Relaxed structures: ReO3

The crystal structure of ReO3 was changed from Pm-3m to P4/mbm or P6322. The composition was held, and the atoms and the lattice relaxed within each structure's symmetry.

ReO3 (Pm-3m), relaxed in PBEsol (our DFT code):
{"group": "Pm-3m", "cell": {"a": 3.747}, "sites": [["O", "3d", 0, 0, 0.5], ["Re", "1a", 0, 0, 0]]}

ReO3 (Pm-3m), relaxed in MS1 (VASP):
{"group": "Pm-3m", "cell": {"a": 3.768}, "sites": [["O", "3d", 0, 0, 0.5], ["Re", "1a", 0, 0, 0]]}

ReO3 (P4/mmm), relaxed in r2SCAN (our DFT code):
{"group": "P4/mmm", "cell": {"a": 3.745, "c": 3.748}, "sites": [["O", "1b", 0, 0, 0.5], ["O", "2f", 0, 0.5, 0], ["Re", "1a", 0, 0, 0]]}

ReO3 (started in P4/mmm), relaxed in PBEsol (our DFT code):
{"group": "Pm-3m", "cell": {"a": 3.747}, "sites": [["O", "3d", 0, 0, 0.5], ["Re", "1a", 0, 0, 0]]}

ReO3 (P4/mmm), relaxed in LDA (GPAW):
{"group": "P4/mmm", "cell": {"a": 3.701, "c": 3.703}, "sites": [["O", "1b", 0, 0, 0.5], ["O", "2f", 0, 0.5, 0], ["Re", "1a", 0, 0, 0]]}

ReO3 (P4/mmm), relaxed in r2SCAN+rVV10 (VASP):
{"group": "P4/mmm", "cell": {"a": 3.76, "c": 3.762}, "sites": [["O", "1b", 0, 0, 0.5], ["O", "2f", 0, 0.5, 0], ["Re", "1a", 0, 0, 0]]}

ReO3 (P4/mmm), relaxed in MS1 (VASP):
{"group": "P4/mmm", "cell": {"a": 3.767, "c": 3.769}, "sites": [["O", "1b", 0, 0, 0.5], ["O", "2f", 0, 0.5, 0], ["Re", "1a", 0, 0, 0]]}

ReO3 (P4/mmm), relaxed in HSE06 (our DFT code):
{"group": "P4/mmm", "cell": {"a": 3.729, "c": 3.723}, "sites": [["O", "1b", 0, 0, 0.5], ["O", "2f", 0, 0.5, 0], ["Re", "1a", 0, 0, 0]]}

ReO3 (P4/mmm), relaxed in rev-vdW-DF2 (CP2K):
{"group": "P4/mmm", "cell": {"a": 3.753, "c": 3.755}, "sites": [["O", "1b", 0, 0, 0.5], ["O", "2f", 0, 0.5, 0], ["Re", "1a", 0, 0, 0]]}

ReO3 (P6322), relaxed in r2SCAN (our DFT code):
{"group": "P6_322", "cell": {"a": 4.842, "c": 4.451}, "sites": [["O", "6g", 0, 0.3739, 0], ["Re", "2c", "1/3", "2/3", 0.25]]}

ReO3 (P6322), relaxed in MS1 (VASP):
{"group": "P6_322", "cell": {"a": 4.877, "c": 4.474}, "sites": [["O", "6g", 0, 0.3739, 0], ["Re", "2c", "1/3", "2/3", 0.25]]}
